Orthorhombic MgPb2Sn2Se5 from first principles

The starting structure is that of PbSe (Fm-3m), with 2/5 of the Pb replaced by Sn and 1/5 of the Pb replaced by Mg in one ordered arrangement.

We optimised the atoms and lattice with plane-wave HSE06 in our DFT code, keeping the symmetry. For comparison we relaxed it with r2SCAN (our DFT code) and the machine-learned potential PET-OMat-S.

Computing times, on virtual CPUs of a shared AMD EPYC server
Method | k-points | One run
HSE06 (our DFT code) | 6×6×6 | 74 s on 12 CPUs
HSE06 (VASP) | 4×4×4 | not given
r2SCAN (our DFT code) | 6×6×6 | 1.7 min on 2 CPUs
LAK (VASP) | 6×6×6 | not given
HSEsol (our DFT code) | 4×4×4 | 93 s on 4 CPUs
PET-OMat-S | n/a | under 1 s on 1 CPU
One run is the wall time to compute the 10-atom cell from scratch, at fixed geometry with those k-points, plus any analysis of its bands, orbitals and charges, which differs between methods. Semilocal runs correct the energies, forces and stresses of HSE06 (VASP) and HSEsol (our DFT code) for a coarse k-mesh, and a single run's time leaves them out.

Spin-orbit coupling is left out of the properties listed below, though the crystal holds Pb.

Property | Method and value
Band gap (eV) | HSE06 gives 0.41, r2SCAN gives 0.27
Formation energy (eV/atom) | HSE06 gives −0.645, r2SCAN gives −0.691, PET-OMat-S gives −0.617
Volume per atom (Å³) | HSE06 gives 26.93, r2SCAN gives 27.01, PET-OMat-S gives 27.45
Highest TO phonon at Γ (cm⁻¹) | PET-OMat-S gives 201

In HSE06 the gap is indirect; the conduction edge is mainly Sn p, Pb p and Se s. PBEsol in our DFT code disagrees on the band gap, giving 0.00 eV.

At 0 K, PBEsol in our DFT code finds it unstable, with imaginary vibration at the zone centre (down to 34i cm⁻¹).

The crystal is orthorhombic (Imm2). Its primitive cell in extended XYZ format, in Å:
10
Lattice="-4.1951 0 0 0 -6.0372 0 -2.0975 -3.0186 10.6349" pbc="T T T"
Mg -2.098 -3.019 2.096
Se -4.195 -3.019 3.925
Se -2.098 -6.037 6.511
Se -4.195 -3.019 8.497
Se -4.195 -3.019 0.245
Se -2.098 -6.037 2.076
Sn -4.195 -6.037 0.064
Sn -4.195 -6.037 8.578
Pb -4.195 -6.037 4.198
Pb -2.098 -3.019 6.35

Mg has 6 Se at 2.78 to 3.02 Å; Sn has 6 Se at 2.91 to 3.11 Å; Pb has 6 Se at 2.98 to 3.21 Å.